Relaxed structures: SrGa2H2

In SrGa2H2, one Sr atom in 8 was replaced by Zr, Ba or Ta. All runs used one cell of 40 atoms, in which the atoms and the lattice relaxed.

Zr substituting for Sr in SrGa2H2 (P-3m1), 1 in 8, relaxed in PBE (GPAW):
{"group": "P3m1", "cell": {"a": 8.76, "c": 9.336}, "sites": [["Ga", "1a", 0, 0, 0.2408], ["Ga", "1a", 0, 0, 0.7667], ["Ga", "1b", "1/3", "2/3", 0.2319], ["Ga", "1b", "1/3", "2/3", 0.7577], ["Ga", "3d", 0, 0.5, 0.2645], ["Ga", "3d", 0.3333, 0.1667, 0.7341], ["Ga", "3d", 0.3414, 0.1707, 0.2276], ["Ga", "3d", 0.504, 0.0079, 0.7709], ["H", "1a", 0, 0, 0.4304], ["H", "1a", 0, 0, 0.9537], ["H", "1b", "1/3", "2/3", 0.0449], ["H", "1b", "1/3", "2/3", 0.5681], ["H", "3d", 0.3335, 0.1667, 0.5448], ["H", "3d", 0.3801, 0.19, 0.0368], ["H", "3d", 0.5, 0, 0.4539], ["H", "3d", 0.5234, 0.0468, 0.9617], ["Sr", "1c", "2/3", "1/3", 0.4993], ["Sr", "3d", 0.1667, 0.3333, 0.9993], ["Sr", "3d", 0.1667, 0.3333, 0.4993], ["Zr", "1c", "2/3", "1/3", 0.9989]]}

Ba substituting for Sr in SrGa2H2 (P-3m1), 1 in 8, relaxed in PBE (GPAW):
{"group": "P-3m1", "cell": {"a": 8.903, "c": 9.537}, "sites": [["Ba", "1a", 0, 0, 0], ["Ga", "2d", "1/3", "2/3", 0.2733], ["Ga", "2d", "1/3", "2/3", 0.7655], ["Ga", "6i", 0.1668, 0.3336, 0.7334], ["Ga", "6i", 0.168, 0.3361, 0.2373], ["H", "2d", "1/3", "2/3", 0.4559], ["H", "2d", "1/3", "2/3", 0.9485], ["H", "6i", 0.1665, 0.333, 0.5506], ["H", "6i", 0.1724, 0.3449, 0.0545], ["Sr", "1b", 0, 0, 0.5], ["Sr", "3e", 0, 0.5, 0], ["Sr", "3f", 0, 0.5, 0.5]]}

Ta substituting for Sr in SrGa2H2 (P-3m1), 1 in 8, relaxed in PBE (GPAW):
40
Lattice="8.6642 0 0 -4.3321 7.7694 0.0744 0 0.0914 9.4342" pbc="T T T"
H -0.002 2.535 0.244
H -3.152 6.967 0.437
H 3.147 6.967 0.437
H 4.33 2.511 0.499
Ta -0.002 0.732 0.644
Ga -2.429 6.594 2.086
Ga 2.424 6.594 2.086
Ga 4.33 2.532 2.245
Ga -0.002 5.413 2.187
Ga -0.002 2.825 2.38
Ga 2.124 1.342 2.481
Ga 6.536 1.342 2.481
Ga 4.33 5.052 2.637
H -0.002 5.464 3.951
H 2.066 1.272 4.236
H 6.593 1.272 4.236
H 4.33 5.087 4.379
Sr 2.168 3.899 4.824
Sr 6.492 3.899 4.824
Sr 4.33 7.736 4.76
Sr -0.002 7.778 4.795
H -0.002 2.708 4.969
H -2.131 6.46 5.226
H 2.126 6.46 5.226
H 4.33 2.436 5.367
Ga -0.002 2.635 6.828
Ga -2.217 6.465 6.991
Ga 2.212 6.465 6.991
Ga 4.33 2.512 7.136
Ga 1.998 1.216 7.317
Ga 6.662 1.216 7.317
Ga 4.33 5.12 7.306
Ga -0.002 5.21 7.259
H 4.33 5.037 9.013
H -0.002 5.188 9.004
H 1.709 1.306 9.253
H 6.95 1.306 9.253
Sr 2.164 3.877 9.403
Sr 6.495 3.877 9.403
Sr -0.002 7.856 9.426
